Sn2Mg2SeTe3 (R-3m)

Sn2Mg2SeTe3 was derived from Pb2Hg2SeTe3 (R-3m; itself made from PbTe by substitution) by replacing Pb by Sn, then replacing Hg by Mg.

How was it computed?
Structure relaxed by r2SCAN in the program VASP. Relaxed separately: PBEsol (VASP) and the machine-learned potential PET-OMAD-S.

Computing times, on virtual CPUs of a shared Intel Xeon server
Method | k-points | One run
r2SCAN (VASP) | 10×10×10 | 4.6 min on 12 CPUs
PBEsol (VASP) | 10×10×10 | 4.4 min on 2 CPUs
PET-OMAD-S | n/a | under 1 s on 1 CPU
One run is the wall time to compute the 8-atom cell from scratch, at fixed geometry with those k-points, plus any analysis of its bands, orbitals and charges, which differs between methods.

The density of states is a broadened average over interpolated bands, and can be 20% or more from the value at the Fermi level itself.

Where are the atoms?
{"space_group": "R-3m (No. 166, hexagonal axes)", "abc_angstrom": [4.272, 4.272, 42.436], "angles": [90, 90, 120], "sites": [["Se", "3a", 0, 0, 0], ["Te", "6c", 0, 0, 0.2588], ["Te", "3b", 0, 0, 0.5], ["Mg", "6c", 0, 0, 0.3687], ["Sn", "6c", 0, 0, 0.1211]]}

What is known of its stability?
At 0 K, PET-OMAD-S finds no imaginary vibration in a supercell of 32 atoms.

What does the calculation predict?
Formation energy (eV/atom): r2SCAN gives −0.666, PBEsol gives −0.606, PET-OMAD-S gives −0.621
Volume per atom (Å³): r2SCAN gives 27.95, PBEsol gives 27.19, PET-OMAD-S gives 26.94
Bulk modulus (GPa): PET-OMAD-S gives 47
Density of states at E_F (states/eV per atom): r2SCAN gives 0.03, PBEsol gives 0.05

It has no band gap in r2SCAN.